Relaxed structures: SiGe5N8

One point defect at a time was put into SiGe5N8: N vacancy (site 1 of 8); Ge vacancy (site 1 of 5); Si-on-Ge antisite (site 5 of 5). The perfect cell has 28 atoms. Its lattice was held, and the atoms relaxed.

A neutral N vacancy (site 1 of 8) in SiGe5N8 (Pm), 28-atom cell, spin-polarized, relaxed in r2SCAN (VASP):
27
Lattice="0 0 -6.1058 3.9886 6.8934 0 4.0037 -6.9021 3.0529" pbc="T T T"
Ge 2.327 1.567 -5.338
Ge 4.226 4.107 -5.337
Ge 2.796 -1.34 -3.816
N 5.482 0.386 -3.816
N 1.439 2.049 -3.816
N 5.111 4.641 -3.816
N 2.848 -4.708 -2.259
N 6.532 -2.032 -2.302
N 2.628 -0.257 -2.312
Si 5.394 1.233 -2.275
Ge 2.327 1.567 -2.294
N 4.019 2.282 -2.281
Ge 4.226 4.107 -2.295
Ge 3.742 -4.163 -0.763
N 4.002 -2.342 -0.763
Ge 5.666 -1.545 -0.763
Ge 2.565 -1.208 -0.763
N 5.399 0.297 -0.763
N 1.386 1.996 -0.763
N 5.065 4.628 -0.763
N 2.848 -4.708 0.733
Si 5.394 1.233 0.749
N 6.532 -2.032 0.775
N 2.628 -0.257 0.786
N 4.019 2.282 0.754
Ge 3.669 -4.126 2.29
Ge 5.62 -1.468 2.29

A neutral N vacancy (site 1 of 8) in SiGe5N8 (Pm), 28-atom cell, spin-polarized, relaxed in PBE (GPAW) (doubtful):
27
Lattice="0 0 -6.1818 4.0383 6.9799 0 4.0546 -6.9893 3.0909" pbc="T T T"
Ge 2.352 1.591 -5.406
Ge 4.284 4.153 -5.402
Ge 2.822 -1.356 -3.864
N 5.552 0.385 -3.864
N 1.453 2.077 -3.864
N 5.172 4.708 -3.864
N 2.876 -4.766 -2.291
N 6.62 -2.064 -2.327
N 2.67 -0.256 -2.341
Si 5.459 1.243 -2.304
Ge 2.352 1.591 -2.321
N 4.072 2.304 -2.311
Ge 4.284 4.153 -2.325
Ge 3.781 -4.218 -0.773
N 4.053 -2.373 -0.773
Ge 5.741 -1.568 -0.773
Ge 2.599 -1.221 -0.773
N 5.473 0.301 -0.773
N 1.394 2.028 -0.773
N 5.131 4.685 -0.773
N 2.876 -4.766 0.746
N 6.62 -2.064 0.782
N 2.67 -0.256 0.796
Si 5.459 1.243 0.758
N 4.072 2.304 0.765
Ge 3.708 -4.152 2.318
Ge 5.702 -1.497 2.318

A neutral Ge vacancy (site 1 of 5) in SiGe5N8 (Pm), 28-atom cell, spin-polarized, relaxed in r2SCAN (VASP):
27
Lattice="0 0 -6.1058 3.9886 6.8934 0 4.0037 -6.9021 3.0529" pbc="T T T"
Ge 2.329 1.583 -5.332
Ge 4.256 4.06 -5.342
N 4.017 -2.242 -3.816
N 5.482 0.319 -3.816
N 1.497 2.208 -3.816
N 5.216 4.306 -3.816
N 2.889 -4.674 -2.28
N 6.618 -2.004 -2.288
N 2.224 -0.246 -2.291
Si 5.45 1.218 -2.289
Ge 2.329 1.583 -2.301
N 4.047 2.224 -2.275
Ge 4.256 4.06 -2.291
Ge 3.759 -4.111 -0.763
N 4.027 -2.27 -0.763
Ge 5.728 -1.541 -0.763
Ge 2.533 -1.205 -0.763
N 5.453 0.3 -0.763
N 1.425 2.077 -0.763
N 5.123 4.507 -0.763
N 4.047 2.224 0.749
N 2.889 -4.674 0.754
N 6.618 -2.004 0.761
N 2.224 -0.246 0.764
Si 5.45 1.218 0.762
Ge 3.713 -4.078 2.29
Ge 5.728 -1.522 2.29

A neutral Ge vacancy (site 1 of 5) in SiGe5N8 (Pm), 28-atom cell, spin-polarized, relaxed in PBE (GPAW):
27
Lattice="0 0 -6.1818 4.0383 6.9799 0 4.0546 -6.9893 3.0909" pbc="T T T"
Ge 2.349 1.593 -5.399
Ge 4.323 4.112 -5.399
N 4.076 -2.28 -3.864
N 5.543 0.323 -3.864
N 1.513 2.243 -3.864
N 5.31 4.387 -3.864
N 2.916 -4.745 -2.309
N 6.712 -2.023 -2.317
N 2.264 -0.256 -2.334
Si 5.508 1.227 -2.318
Ge 2.349 1.593 -2.329
N 4.095 2.25 -2.3
Ge 4.323 4.112 -2.328
Ge 3.796 -4.168 -0.773
N 4.074 -2.299 -0.773
Ge 5.803 -1.564 -0.773
Ge 2.562 -1.197 -0.773
N 5.511 0.302 -0.773
N 1.439 2.131 -0.773
N 5.206 4.548 -0.773
N 2.916 -4.745 0.764
N 6.712 -2.023 0.772
N 2.264 -0.256 0.788
Si 5.508 1.227 0.772
N 4.095 2.25 0.754
Ge 3.744 -4.123 2.318
Ge 5.796 -1.543 2.318

A neutral Si-on-Ge antisite (site 5 of 5) in SiGe5N8 (Pm), 28-atom cell, relaxed in r2SCAN (VASP):
28
Lattice="0 0 -6.1058 3.9886 6.8934 0 4.0037 -6.9021 3.0529" pbc="T T T"
Ge 2.33 1.608 -5.341
Ge 4.218 4.086 -5.35
N 4.077 -2.277 -3.816
Ge 2.582 -1.206 -3.816
N 5.454 0.211 -3.816
N 1.443 2.106 -3.816
N 5.073 4.612 -3.816
N 6.53 -2.035 -2.357
N 2.862 -4.688 -2.303
N 2.528 -0.211 -2.291
Si 5.429 1.184 -2.301
Ge 2.33 1.608 -2.292
N 4.05 2.25 -2.303
Ge 4.218 4.086 -2.283
Ge 3.72 -4.137 -0.763
N 3.995 -2.322 -0.763
Ge 5.677 -1.577 -0.763
Ge 2.558 -1.201 -0.763
N 5.451 0.282 -0.763
N 1.444 2.079 -0.763
N 5.096 4.579 -0.763
N 2.862 -4.688 0.777
N 6.53 -2.035 0.83
N 2.528 -0.211 0.765
Si 5.429 1.184 0.774
N 4.05 2.25 0.776
Ge 3.752 -4.104 2.29
Si 5.676 -1.557 2.29

A neutral Si-on-Ge antisite (site 5 of 5) in SiGe5N8 (Pm), 28-atom cell, relaxed in PBE (GPAW):
28
Lattice="0 0 -6.1818 4.0383 6.9799 0 4.0546 -6.9893 3.0909" pbc="T T T"
Ge 2.356 1.635 -5.407
Ge 4.274 4.136 -5.416
N 4.132 -2.305 -3.864
Ge 2.619 -1.217 -3.864
N 5.522 0.209 -3.864
N 1.46 2.148 -3.864
N 5.144 4.666 -3.864
N 6.616 -2.06 -2.389
N 2.893 -4.757 -2.333
N 2.559 -0.208 -2.32
Si 5.493 1.192 -2.33
Ge 2.356 1.635 -2.321
N 4.103 2.275 -2.332
Ge 4.274 4.136 -2.311
Ge 3.757 -4.189 -0.773
N 4.045 -2.351 -0.773
Ge 5.751 -1.599 -0.773
Ge 2.592 -1.211 -0.773
N 5.517 0.284 -0.773
N 1.459 2.112 -0.773
N 5.171 4.625 -0.773
N 2.893 -4.757 0.787
N 6.616 -2.06 0.844
N 2.559 -0.208 0.775
Si 5.493 1.192 0.784
N 4.103 2.275 0.787
Ge 3.792 -4.155 2.318
Si 5.751 -1.579 2.318
